Relaxed structures: PbCd7S8

One point defect at a time was put into PbCd7S8: Cd vacancy (site 2 of 4); Cd vacancy (site 3 of 4). The perfect cell has 32 atoms. Its lattice was held, and the atoms relaxed.

PbCd7S8 (Amm2), relaxed in PBEsol:
{"group": "Amm2", "cell": {"a": 8.369, "b": 8.361, "c": 11.796}, "sites": [["Cd", "2a", 0, 0, 0.4997], ["Cd", "2a", 0, 0, 0.9995], ["Cd", "2b", 0.5, 0, 0.9994], ["Cd", "8f", 0.243, 0.2473, 0.2501], ["Pb", "2b", 0.5, 0, 0.5011], ["S", "4c", 0.2284, 0, 0.6357], ["S", "4c", 0.2499, 0, 0.124], ["S", "4d", 0, 0.2478, 0.3785], ["S", "4e", 0.5, 0.2316, 0.8616]]}

A neutral Cd vacancy (site 2 of 4) in PbCd7S8 (Amm2), 32-atom cell, relaxed in r2SCAN:
31
Lattice="0 -8.4366 0 8.4532 0 0 0 0 11.8984" pbc="T T T"
Pb 4.161 -4.221 0.034
Cd 0.08 -8.433 0.105
Cd 4.141 -8.42 0.169
S 6.43 -4.204 1.53
S 6.342 -0.016 1.501
S 2.038 -4.115 1.573
S 2.1 -0.045 1.57
Cd 2.032 -6.332 2.837
Cd 6.405 -6.361 2.975
Cd 6.433 -2.077 3.109
S 4.214 -6.199 4.374
S 4.204 -2.223 4.36
S 0.108 -2.144 4.402
S 0.012 -6.314 4.482
Pb 4.21 -0.058 5.843
Cd 8.445 -0.091 5.782
Cd 8.44 -4.138 5.896
Cd 4.242 -4.156 5.982
S 2.109 -4.227 7.442
S 6.349 -4.229 7.462
S 2.003 -0.012 7.458
S 6.432 -0.007 7.456
Cd 2.049 -6.313 8.92
Cd 6.391 -6.32 8.925
Cd 2.047 -2.143 8.927
Cd 6.386 -2.133 8.931
S 4.222 -6.459 10.333
S 8.444 -6.34 10.434
S 8.444 -2.093 10.44
S 4.216 -1.983 10.355
Cd 0.069 -4.22 11.893

A neutral Cd vacancy (site 2 of 4) in PbCd7S8 (Amm2), 32-atom cell, relaxed in PBEsol:
31
Lattice="0 -8.3609 0 8.3695 0 0 0 0 11.7959" pbc="T T T"
Cd 0.072 -4.183 0
Pb 4.114 -4.183 0.037
Cd 0.082 -8.354 0.104
Cd 4.098 -8.341 0.172
S 6.369 -4.163 1.523
S 6.28 -0.02 1.491
S 2.007 -4.056 1.588
S 2.077 -0.069 1.576
Cd 2.012 -6.275 2.801
Cd 6.337 -6.305 2.949
Cd 6.36 -2.06 3.093
S 4.166 -6.137 4.331
S 4.137 -2.213 4.3
S 0.128 -2.129 4.34
S 0.014 -6.258 4.44
Cd 8.361 -0.095 5.725
Cd 8.356 -4.099 5.838
Pb 4.171 -0.06 5.792
Cd 4.205 -4.115 5.927
S 2.087 -4.186 7.372
S 6.29 -4.189 7.393
S 1.976 -0.012 7.394
S 6.381 -0.008 7.395
Cd 2.031 -6.254 8.839
Cd 6.329 -6.262 8.848
Cd 2.031 -2.124 8.85
Cd 6.324 -2.115 8.858
S 4.181 -6.407 10.244
S 8.364 -6.283 10.348
S 4.175 -1.957 10.268
S 8.364 -2.073 10.356

A neutral Cd vacancy (site 3 of 4) in PbCd7S8 (Amm2), 32-atom cell, spin-polarized, relaxed in r2SCAN:
{"group": "Pmm2", "cell": {"a": 8.437, "b": 8.453, "c": 11.898}, "sites": [["Cd", "1a", 0, 0, 0.0176], ["Cd", "1a", 0, 0, 0.4998], ["Cd", "1c", 0.5, 0, 0.4988], ["Cd", "1c", 0.5, 0, 0.9929], ["Cd", "1d", 0.5, 0.5, 0.5013], ["Cd", "4i", 0.2327, 0.2473, 0.2448], ["Cd", "4i", 0.2563, 0.2452, 0.7558], ["Pb", "1b", 0, 0.5, 0.4996], ["Pb", "1d", 0.5, 0.5, 0.9923], ["S", "2e", 0.2477, 0, 0.8807], ["S", "2e", 0.2508, 0, 0.3738], ["S", "2f", 0.2481, 0.5, 0.8771], ["S", "2f", 0.2699, 0.5, 0.3622], ["S", "2g", 0, 0.2325, 0.6396], ["S", "2g", 0, 0.2605, 0.1178], ["S", "2h", 0.5, 0.2489, 0.6249], ["S", "2h", 0.5, 0.2506, 0.1219]]}

A neutral Cd vacancy (site 3 of 4) in PbCd7S8 (Amm2), 32-atom cell, spin-polarized, relaxed in PBEsol:
{"group": "Pmm2", "cell": {"a": 8.361, "b": 8.369, "c": 11.796}, "sites": [["Cd", "1a", 0, 0, 0.0179], ["Cd", "1a", 0, 0, 0.4989], ["Cd", "1c", 0.5, 0, 0.4992], ["Cd", "1c", 0.5, 0, 0.9925], ["Cd", "1d", 0.5, 0.5, 0.5023], ["Cd", "4i", 0.2332, 0.2458, 0.2443], ["Cd", "4i", 0.2563, 0.2471, 0.756], ["Pb", "1b", 0, 0.5, 0.4988], ["Pb", "1d", 0.5, 0.5, 0.9927], ["S", "2e", 0.2467, 0, 0.8799], ["S", "2e", 0.2507, 0, 0.3743], ["S", "2f", 0.2422, 0.5, 0.8773], ["S", "2f", 0.2698, 0.5, 0.3624], ["S", "2g", 0, 0.2332, 0.6383], ["S", "2g", 0, 0.2626, 0.1169], ["S", "2h", 0.5, 0.2463, 0.1242], ["S", "2h", 0.5, 0.2489, 0.6251]]}
